Relaxed structures: VFe2Pt2

A uniaxial stress strained VFe2Pt2 along [010]. Positive strain is tensile. Indices refer to the conventional cell of the ordered crystal (C2/m). On the tetragonal axes of the simpler crystal in which Fe and Pt aren't told apart, [010] is of the type <001>. The atoms and the rest of the lattice relaxed, so that the only stress is the imposed one.

VFe2Pt2 (C2/m), -2% uniaxial strain along [010], spin-polarized, relaxed in PBEsol (VASP) (doubtful):
{"group": "C2/m", "cell": {"a": 8.399, "b": 3.654, "c": 5.977, "beta": 134.45}, "sites": [["Fe", "4i", 0.2027, 0, 0.8027], ["Pt", "4i", 0.0907, 0.5, 0.3848], ["V", "2a", 0, 0, 0]]}

VFe2Pt2 (C2/m), -1% uniaxial strain along [010], spin-polarized, relaxed in PBEsol (VASP) (doubtful):
{"group": "C2/m", "cell": {"a": 8.363, "b": 3.691, "c": 5.954, "beta": 134.46}, "sites": [["Fe", "4i", 0.201, 0, 0.8012], ["Pt", "4i", 0.091, 0.5, 0.3843], ["V", "2a", 0, 0, 0]]}

VFe2Pt2 (C2/m), +1% uniaxial strain along [010], spin-polarized, relaxed in PBEsol (VASP) (doubtful):
{"group": "C2/m", "cell": {"a": 8.295, "b": 3.766, "c": 5.909, "beta": 134.49}, "sites": [["Fe", "4i", 0.1973, 0, 0.798], ["Pt", "4i", 0.0914, 0.5, 0.3833], ["V", "2a", 0, 0, 0]]}

VFe2Pt2 (C2/m), +2% uniaxial strain along [010], spin-polarized, relaxed in PBEsol (VASP) (doubtful):
{"group": "C2/m", "cell": {"a": 8.262, "b": 3.803, "c": 5.888, "beta": 134.51}, "sites": [["Fe", "4i", 0.1954, 0, 0.7964], ["Pt", "4i", 0.0916, 0.5, 0.3827], ["V", "2a", 0, 0, 0]]}

VFe2Pt2 (C2/m), +2% uniaxial strain along [010], other dimensions held, spin-polarized, relaxed in PBEsol (VASP) (doubtful):
{"group": "C2/m", "cell": {"a": 8.328, "b": 3.803, "c": 5.931, "beta": 134.47}, "sites": [["Fe", "4i", 0.1966, 0, 0.797], ["Pt", "4i", 0.0915, 0.5, 0.3828], ["V", "2a", 0, 0, 0]]}
